Relaxed structures: Sn2Pt3S3Se7

In Sn2Pt3S3Se7, one Sn atom in 6 (next to 6 Se) was replaced by Cr or In. All runs used one cell of 45 atoms, in which the atoms and the lattice relaxed.

Sn2Pt3S3Se7 (P3m1), relaxed in rVV10:
{"group": "P3m1", "cell": {"a": 3.805, "c": 27.275}, "sites": [["Pt", "1a", 0, 0, 0.2196], ["Pt", "1a", 0, 0, 0.3995], ["Pt", "1a", 0, 0, 0.5796], ["S", "1c", "2/3", "1/3", 0.3563], ["S", "1c", "2/3", "1/3", 0.5366], ["S", "1c", "2/3", "1/3", 0.9536], ["Se", "1b", "1/3", "2/3", 0.0687], ["Se", "1b", "1/3", "2/3", 0.2677], ["Se", "1b", "1/3", "2/3", 0.4472], ["Se", "1b", "1/3", "2/3", 0.6277], ["Se", "1b", "1/3", "2/3", 0.8487], ["Se", "1c", "2/3", "1/3", 0.1707], ["Se", "1c", "2/3", "1/3", 0.7273], ["Sn", "1a", 0, 0, 0.008], ["Sn", "1a", 0, 0, 0.7886]]}

Cr substituting for Sn (next to 6 Se) in Sn2Pt3S3Se7 (P3m1), 1 in 6, spin-polarized, relaxed in rVV10:
{"group": "P31m", "cell": {"a": 6.578, "c": 26.789}, "sites": [["Cr", "1a", 0, 0, 0.2155], ["Pt", "1a", 0, 0, 0.4152], ["Pt", "1a", 0, 0, 0.5977], ["Pt", "1a", 0, 0, 0.7814], ["Pt", "2b", "1/3", "2/3", 0.4153], ["Pt", "2b", "1/3", "2/3", 0.5977], ["Pt", "2b", "1/3", "2/3", 0.7813], ["S", "3c", 0, 0.3333, 0.4593], ["S", "3c", 0, 0.3335, 0.6417], ["S", "3c", 0, 0.3347, 0.052], ["Se", "3c", 0, 0.3127, 0.2721], ["Se", "3c", 0, 0.3335, 0.8312], ["Se", "3c", 0, 0.6666, 0.3661], ["Se", "3c", 0, 0.6668, 0.7322], ["Se", "3c", 0, 0.6668, 0.549], ["Se", "3c", 0, 0.668, 0.9349], ["Se", "3c", 0, 0.6919, 0.1569], ["Sn", "1a", 0, 0, 0.9973], ["Sn", "2b", "1/3", "2/3", 0.2126], ["Sn", "2b", "1/3", "2/3", 0.9966]]}

In substituting for Sn (next to 6 Se) in Sn2Pt3S3Se7 (P3m1), 1 in 6, relaxed in rVV10:
{"group": "P31m", "cell": {"a": 6.604, "c": 26.876}, "sites": [["In", "1a", 0, 0, 0.2126], ["Pt", "1a", 0, 0, 0.4178], ["Pt", "1a", 0, 0, 0.5986], ["Pt", "1a", 0, 0, 0.7805], ["Pt", "2b", "1/3", "2/3", 0.4176], ["Pt", "2b", "1/3", "2/3", 0.5986], ["Pt", "2b", "1/3", "2/3", 0.7806], ["S", "3c", 0, 0.3319, 0.0489], ["S", "3c", 0, 0.3333, 0.6422], ["S", "3c", 0, 0.3337, 0.4612], ["Se", "3c", 0, 0.3331, 0.8299], ["Se", "3c", 0, 0.3347, 0.2761], ["Se", "3c", 0, 0.6607, 0.1537], ["Se", "3c", 0, 0.6656, 0.9325], ["Se", "3c", 0, 0.6665, 0.7318], ["Se", "3c", 0, 0.6666, 0.5503], ["Se", "3c", 0, 0.667, 0.3688], ["Sn", "1a", 0, 0, 0.9937], ["Sn", "2b", "1/3", "2/3", 0.2142], ["Sn", "2b", "1/3", "2/3", 0.9943]]}
